Relaxed structures: Ta2WGe3Si3

Films of Ta2WGe3Si3 with (001) faces were cut to different thicknesses. Each has the bulk's composition, and bare surfaces. Indices refer to the conventional cell of the ordered crystal (C2). On the hexagonal axes of the simpler crystal in which Ta and W aren't told apart, (001) is of the type {0001}. The in-plane lattice was held at the bulk's, and all atoms relaxed.

Ta2WGe3Si3 (C2), relaxed in r2SCAN+D3(BJ):
{"group": "C2", "cell": {"a": 4.783, "b": 8.366, "c": 6.589, "beta": 90.03}, "sites": [["Ge", "2b", 0, 0.1635, 0.5], ["Ge", "4c", 0.2429, 0.9205, 0.832], ["Si", "2b", 0, 0.8375, 0.5], ["Si", "4c", 0.2434, 0.0791, 0.1692], ["Ta", "4c", 0.2474, 0.7488, 0.1649], ["W", "2b", 0, 0.5021, 0.5]]}

The (001) surface of Ta2WGe3Si3 (C2), 6.6 Å film, relaxed in r2SCAN:
9
Lattice="4.8104 0 0 -2.4052 4.2081 0 0 0 17.4244" pbc="T T F"
Ge 1.007 3.489 6.312
Si 1.243 0.632 6.447
Ta 3.482 2.049 6.622
W 2.404 0.129 8.712
Ge -0.002 1.409 8.712
Si 2.404 2.955 8.712
Ta 1.326 2.049 10.803
Si 3.564 0.632 10.977
Ge -1.01 3.489 11.112

The (001) surface of Ta2WGe3Si3 (C2), 6.6 Å film, relaxed in PBEsol:
9
Lattice="4.7924 0 0 -2.3962 4.1869 0 0 0 17.4244" pbc="T T F"
Ge 1.041 3.462 6.331
Si 1.215 0.644 6.468
Ta 3.478 2.042 6.615
W 2.395 0.11 8.712
Ge -0.002 1.411 8.712
Si 2.395 2.93 8.712
Ta 1.311 2.042 10.81
Si 3.574 0.644 10.957
Ge -1.044 3.462 11.093

The (001) surface of Ta2WGe3Si3 (C2), 6.6 Å film, relaxed in r2SCAN+D3(BJ):
9
Lattice="4.7828 0 0 -2.3914 4.1835 0 0 0 17.4244" pbc="T T F"
Ge 1.018 3.471 6.316
Si 1.228 0.638 6.458
Ta 3.472 2.043 6.615
W 2.39 0.108 8.712
Ge -0.002 1.396 8.712
Si 2.39 2.926 8.712
Ta 1.308 2.043 10.809
Si 3.552 0.638 10.966
Ge -1.021 3.471 11.109

The (001) surface of Ta2WGe3Si3 (C2), 13.2 Å film, relaxed in r2SCAN:
18
Lattice="4.8104 0 0 -2.4052 4.2081 0 0 0 24.0315" pbc="T T F"
Ge 1.027 3.552 6.252
Si 1.306 0.619 6.427
Ta 3.536 2.089 6.617
Ge 0.022 1.366 8.672
Si 2.342 2.895 8.663
W 2.426 0.03 8.759
Si 3.664 0.671 10.886
Ta 1.218 2.087 10.926
Ge -1.253 3.523 10.885
Si 1.14 0.671 13.146
Ta 3.586 2.087 13.105
Ge 1.247 3.523 13.147
W 2.378 0.03 15.272
Ge -0.028 1.366 15.36
Si 2.462 2.895 15.369
Ta 1.268 2.089 17.415
Si 3.498 0.619 17.605
Ge -1.033 3.552 17.779

The (001) surface of Ta2WGe3Si3 (C2), 13.2 Å film, relaxed in PBEsol:
18
Lattice="4.7924 0 0 -2.3962 4.1869 0 0 0 24.0315" pbc="T T F"
Ge 1.065 3.52 6.286
Si 1.285 0.642 6.449
Ta 3.536 2.088 6.611
Ge 0.017 1.363 8.678
Si 2.339 2.87 8.665
W 2.413 0.024 8.761
Si 3.642 0.67 10.889
Ta 1.213 2.075 10.924
Ge -1.243 3.497 10.888
Si 1.144 0.67 13.142
Ta 3.573 2.075 13.107
Ge 1.237 3.497 13.144
W 2.373 0.024 15.27
Ge -0.023 1.363 15.354
Si 2.447 2.87 15.366
Ta 1.25 2.088 17.421
Si 3.501 0.642 17.583
Ge -1.072 3.52 17.746

The (001) surface of Ta2WGe3Si3 (C2), 13.2 Å film, relaxed in r2SCAN+D3(BJ):
18
Lattice="4.7828 0 0 -2.3914 4.1835 0 0 0 24.0315" pbc="T T F"
Ge 1.03 3.534 6.269
Si 1.289 0.626 6.444
Ta 3.522 2.082 6.622
Ge 0.018 1.357 8.683
Si 2.333 2.873 8.673
W 2.41 0.024 8.765
Si 3.64 0.665 10.89
Ta 1.209 2.073 10.929
Ge -1.245 3.5 10.889
Si 1.136 0.665 13.141
Ta 3.567 2.073 13.102
Ge 1.239 3.5 13.142
W 2.367 0.024 15.267
Ge -0.025 1.357 15.348
Si 2.443 2.873 15.358
Ta 1.254 2.082 17.409
Si 3.487 0.626 17.587
Ge -1.036 3.534 17.762

The (001) surface of Ta2WGe3Si3 (C2), 19.8 Å film, relaxed in r2SCAN:
27
Lattice="4.8104 0 0 -2.4052 4.2081 0 0 0 30.6385" pbc="T T F"
Ge 1.028 3.552 6.245
Si 1.31 0.624 6.418
Ta 3.539 2.093 6.61
Ge 0.026 1.366 8.661
Si 2.342 2.896 8.655
W 2.428 0.03 8.76
Si 3.666 0.686 10.869
Ta 1.216 2.085 10.926
Ge -1.257 3.515 10.869
Si 1.167 0.649 13.124
Ta 3.589 2.093 13.102
Ge 1.23 3.547 13.114
W 2.4 0.016 15.319
Ge -0.005 1.375 15.319
Si 2.4 2.838 15.319
Si 3.634 0.649 17.515
Ta 1.212 2.093 17.536
Ge -1.24 3.547 17.524
Ta 3.585 2.085 19.712
Si 1.134 0.686 19.769
Ge 1.247 3.515 19.77
W 2.373 0.03 21.879
Ge -0.036 1.366 21.978
Si 2.458 2.896 21.983
Ta 1.262 2.093 24.028
Si 3.491 0.624 24.221
Ge -1.038 3.552 24.394

The (001) surface of Ta2WGe3Si3 (C2), 19.8 Å film, relaxed in PBEsol:
27
Lattice="4.7924 0 0 -2.3962 4.1869 0 0 0 30.6385" pbc="T T F"
Ge 1.067 3.521 6.281
Si 1.286 0.644 6.443
Ta 3.537 2.09 6.606
Ge 0.02 1.365 8.671
Si 2.34 2.871 8.661
W 2.415 0.025 8.764
Si 3.645 0.684 10.876
Ta 1.211 2.074 10.927
Ge -1.247 3.492 10.875
Si 1.168 0.65 13.126
Ta 3.576 2.081 13.104
Ge 1.22 3.522 13.117
W 2.391 0.015 15.319
Ge -0.005 1.37 15.319
Si 2.391 2.819 15.319
Si 3.615 0.65 17.513
Ta 1.207 2.081 17.535
Ge -1.23 3.522 17.522
Ta 3.572 2.074 19.711
Si 1.138 0.684 19.762
Ge 1.237 3.492 19.763
W 2.368 0.025 21.875
Ge -0.03 1.365 21.968
Si 2.442 2.871 21.978
Ta 1.246 2.09 24.032
Si 3.497 0.644 24.196
Ge -1.077 3.521 24.357

The (001) surface of Ta2WGe3Si3 (C2), 19.8 Å film, relaxed in r2SCAN+D3(BJ):
27
Lattice="4.7828 0 0 -2.3914 4.1835 0 0 0 30.6385" pbc="T T F"
Ge 1.032 3.535 6.275
Si 1.293 0.631 6.448
Ta 3.524 2.086 6.627
Ge 0.022 1.358 8.685
Si 2.334 2.874 8.678
W 2.411 0.025 8.777
Si 3.642 0.679 10.886
Ta 1.207 2.072 10.941
Ge -1.249 3.494 10.886
Si 1.16 0.645 13.131
Ta 3.569 2.079 13.11
Ge 1.223 3.523 13.122
W 2.387 0.014 15.319
Ge -0.005 1.365 15.319
Si 2.387 2.82 15.319
Si 3.613 0.645 17.507
Ta 1.205 2.079 17.529
Ge -1.232 3.523 17.516
Ta 3.566 2.072 19.698
Si 1.131 0.679 19.752
Ge 1.239 3.494 19.752
W 2.362 0.025 21.861
Ge -0.032 1.358 21.954
Si 2.44 2.874 21.96
Ta 1.249 2.086 24.011
Si 3.481 0.631 24.19
Ge -1.042 3.535 24.364
